Relaxed structures: O

Hydrostatic pressure was applied to O. The atoms and the lattice relaxed at each pressure.

O (C2/m), spin-polarized, relaxed in PBEsol+D3(BJ) (VASP):
{"group": "C2/m", "cell": {"a": 4.215, "b": 5.462, "c": 3.446, "beta": 113.32}, "sites": [["O", "4i", 0.1445, 0.5, 0.6429]]}

O (C2/m), spin-polarized, relaxed in r2SCAN+D3(BJ) (VASP):
{"group": "C2/m", "cell": {"a": 4.122, "b": 5.194, "c": 3.313, "beta": 113.52}, "sites": [["O", "4i", 0.147, 0.5, 0.6498]]}

O (C2/m), at 1.5 GPa, spin-polarized, relaxed in rVV10 (our DFT code) (doubtful):
{"group": "C2/m", "cell": {"a": 3.937, "b": 4.986, "c": 3.177, "beta": 112.45}, "sites": [["O", "4i", 0.1529, 0.5, 0.6535]]}

O (C2/m), at 1.5 GPa, spin-polarized, relaxed in PBEsol+D3(BJ) (VASP):
{"group": "C2/m", "cell": {"a": 3.951, "b": 5.013, "c": 3.193, "beta": 112.42}, "sites": [["O", "4i", 0.1522, 0.5, 0.6525]]}

O (C2/m), at 1.5 GPa, spin-polarized, relaxed in r2SCAN+D3(BJ) (VASP):
{"group": "C2/m", "cell": {"a": 3.911, "b": 4.956, "c": 3.15, "beta": 112.39}, "sites": [["O", "4i", 0.1534, 0.5, 0.6538]]}

O (started in C2/m), at 1.5 GPa, spin-polarized, relaxed in LDA (CP2K):
{"group": "R-3m", "cell": {"a": 4.819, "c": 3.904}, "sites": [["O", "6c", 0, 0, 0.3442]]}

O (C2/m), at 3 GPa, spin-polarized, relaxed in rVV10 (our DFT code) (doubtful):
{"group": "C2/m", "cell": {"a": 3.826, "b": 4.855, "c": 3.085, "beta": 111.78}, "sites": [["O", "4i", 0.1566, 0.5, 0.6554]]}

O (C2/m), at 3 GPa, spin-polarized, relaxed in PBEsol+D3(BJ) (VASP):
{"group": "C2/m", "cell": {"a": 3.825, "b": 4.843, "c": 3.083, "beta": 111.72}, "sites": [["O", "4i", 0.1562, 0.5, 0.6556]]}

O (C2/m), at 3 GPa, spin-polarized, relaxed in r2SCAN+D3(BJ) (VASP):
{"group": "C2/m", "cell": {"a": 3.81, "b": 4.814, "c": 3.065, "beta": 111.83}, "sites": [["O", "4i", 0.1565, 0.5, 0.6563]]}

O (C2/m), at 3 GPa, spin-polarized, relaxed in HSE06+D3(BJ) (VASP):
{"group": "C2/m", "cell": {"a": 3.872, "b": 4.932, "c": 3.138, "beta": 112.55}, "sites": [["O", "4i", 0.1531, 0.5, 0.6533]]}

O (started in C2/m), at 3 GPa, spin-polarized, relaxed in sX-LDA (VASP):
{"group": "R-3m", "cell": {"a": 4.679, "c": 3.812}, "sites": [["O", "6c", 0, 0, 0.1565]]}

O (C2/m), at 3 GPa, spin-polarized, relaxed in LDA (CP2K):
{"group": "C2/m", "cell": {"a": 3.725, "b": 4.701, "c": 2.996, "beta": 111.39}, "sites": [["O", "4i", 0.1587, 0.5, 0.658]]}

O (C2/m), at 4.5 GPa, spin-polarized, relaxed in rVV10 (our DFT code) (doubtful):
{"group": "C2/m", "cell": {"a": 3.76, "b": 4.752, "c": 3.026, "beta": 111.49}, "sites": [["O", "4i", 0.1587, 0.5, 0.6577]]}

O (C2/m), at 4.5 GPa, spin-polarized, relaxed in PBEsol+D3(BJ) (VASP):
{"group": "C2/m", "cell": {"a": 3.75, "b": 4.724, "c": 3.015, "beta": 111.39}, "sites": [["O", "4i", 0.1586, 0.5, 0.6583]]}

O (C2/m), at 4.5 GPa, spin-polarized, relaxed in r2SCAN+D3(BJ) (VASP):
{"group": "C2/m", "cell": {"a": 3.742, "b": 4.714, "c": 3.008, "beta": 111.48}, "sites": [["O", "4i", 0.1585, 0.5, 0.6586]]}

O (C2/m), at 4.5 GPa, spin-polarized, relaxed in HSE06+D3(BJ) (VASP):
{"group": "C2/m", "cell": {"a": 3.793, "b": 4.815, "c": 3.063, "beta": 112.09}, "sites": [["O", "4i", 0.1557, 0.5, 0.6554]]}

O (started in C2/m), at 4.5 GPa, spin-polarized, relaxed in sX-LDA (VASP):
{"group": "R-3m", "cell": {"a": 4.6, "c": 3.769}, "sites": [["O", "6c", 0, 0, 0.1583]]}

O (C2/m), at 4.5 GPa, spin-polarized, relaxed in LDA (CP2K):
{"group": "C2/m", "cell": {"a": 3.668, "b": 4.613, "c": 2.943, "beta": 111.11}, "sites": [["O", "4i", 0.1606, 0.5, 0.6602]]}
